Relaxed structures: Mn3Fe3Ga2

One point defect at a time was put into Mn3Fe3Ga2: Fe vacancy (site 2 of 3); Fe-on-Ga antisite. The perfect cell has 32 atoms. Its lattice was held, and the atoms relaxed.

Mn3Fe3Ga2 (Pmmm), spin-polarized, relaxed in r2SCAN (doubtful):
{"group": "Pmmm", "cell": {"a": 3.56, "b": 3.804, "c": 7.707}, "sites": [["Fe", "1c", 0, 0, 0.5], ["Fe", "1f", 0.5, 0.5, 0], ["Fe", "1h", 0.5, 0.5, 0.5], ["Ga", "2s", 0.5, 0, 0.2532], ["Mn", "1a", 0, 0, 0], ["Mn", "2r", 0, 0.5, 0.2563]]}

A neutral Fe vacancy (site 2 of 3) in Mn3Fe3Ga2 (Pmmm), 32-atom cell, spin-polarized, relaxed in PBEsol:
{"group": "Fmmm", "cell": {"a": 7.392, "b": 13.411, "c": 14.919}, "sites": [["Fe", "4a", 0, 0, 0], ["Fe", "8c", 0, 0.25, 0.25], ["Fe", "8h", 0, 0.2481, 0], ["Fe", "8i", 0, 0, 0.2506], ["Fe", "16k", 0.25, 0.1266, 0.25], ["Ga", "16j", 0.25, 0.25, 0.1237], ["Ga", "16n", 0.2496, 0, 0.1271], ["Mn", "16m", 0, 0.1243, 0.3755], ["Mn", "16m", 0, 0.1253, 0.1253], ["Mn", "16o", 0.2412, 0.1217, 0.5]]}

A neutral Fe vacancy (site 2 of 3) in Mn3Fe3Ga2 (Pmmm), 32-atom cell, spin-polarized, relaxed in r2SCAN (doubtful):
{"group": "Fmmm", "cell": {"a": 7.608, "b": 14.239, "c": 15.415}, "sites": [["Fe", "4a", 0, 0, 0], ["Fe", "8c", 0, 0.25, 0.25], ["Fe", "8h", 0, 0.2473, 0], ["Fe", "8i", 0, 0, 0.2522], ["Fe", "16k", 0.25, 0.1274, 0.25], ["Ga", "16j", 0.25, 0.25, 0.1243], ["Ga", "16n", 0.2459, 0, 0.131], ["Mn", "16m", 0, 0.1232, 0.1282], ["Mn", "16m", 0, 0.1237, 0.3726], ["Mn", "16o", 0.2451, 0.1184, 0.5]]}

A neutral Fe-on-Ga antisite in Mn3Fe3Ga2 (Pmmm), 32-atom cell, spin-polarized, relaxed in PBEsol (doubtful):
{"group": "Fmm2", "cell": {"a": 7.392, "b": 13.411, "c": 14.919}, "sites": [["Fe", "4a", 0, 0, 0.0019], ["Fe", "8b", 0.25, 0.25, 0.1245], ["Fe", "8b", 0.25, 0.25, 0.3754], ["Fe", "8c", 0, 0.1244, 0.3754], ["Fe", "8c", 0, 0.1246, 0.8764], ["Fe", "8d", 0.2461, 0, 0.8768], ["Fe", "8d", 0.2476, 0, 0.1239], ["Ga", "4a", 0, 0, 0.2504], ["Ga", "4a", 0, 0, 0.4992], ["Ga", "4a", 0, 0, 0.751], ["Ga", "8c", 0, 0.2494, 0.4996], ["Ga", "8c", 0, 0.2499, 0.7502], ["Mn", "8c", 0, 0.1234, 0.1228], ["Mn", "8c", 0, 0.1242, 0.6244], ["Mn", "16e", 0.2457, 0.1232, 0.9998], ["Mn", "16e", 0.2495, 0.1246, 0.25]]}

A neutral Fe-on-Ga antisite in Mn3Fe3Ga2 (Pmmm), 32-atom cell, spin-polarized, relaxed in r2SCAN (doubtful):
{"group": "Fmm2", "cell": {"a": 7.608, "b": 14.239, "c": 15.415}, "sites": [["Fe", "4a", 0, 0, 0.9985], ["Fe", "8b", 0.25, 0.25, 0.1256], ["Fe", "8b", 0.25, 0.25, 0.3746], ["Fe", "8c", 0, 0.1237, 0.8761], ["Fe", "8c", 0, 0.1248, 0.3755], ["Fe", "8d", 0.2392, 0, 0.12], ["Fe", "8d", 0.2465, 0, 0.8769], ["Ga", "4a", 0, 0, 0.2523], ["Ga", "4a", 0, 0, 0.4987], ["Ga", "4a", 0, 0, 0.75], ["Ga", "8c", 0, 0.2496, 0.7523], ["Ga", "8c", 0, 0.2497, 0.9986], ["Mn", "8c", 0, 0.1239, 0.6246], ["Mn", "8c", 0, 0.1253, 0.125], ["Mn", "16e", 0.2498, 0.1255, 0.9976], ["Mn", "16e", 0.2499, 0.1245, 0.2529]]}
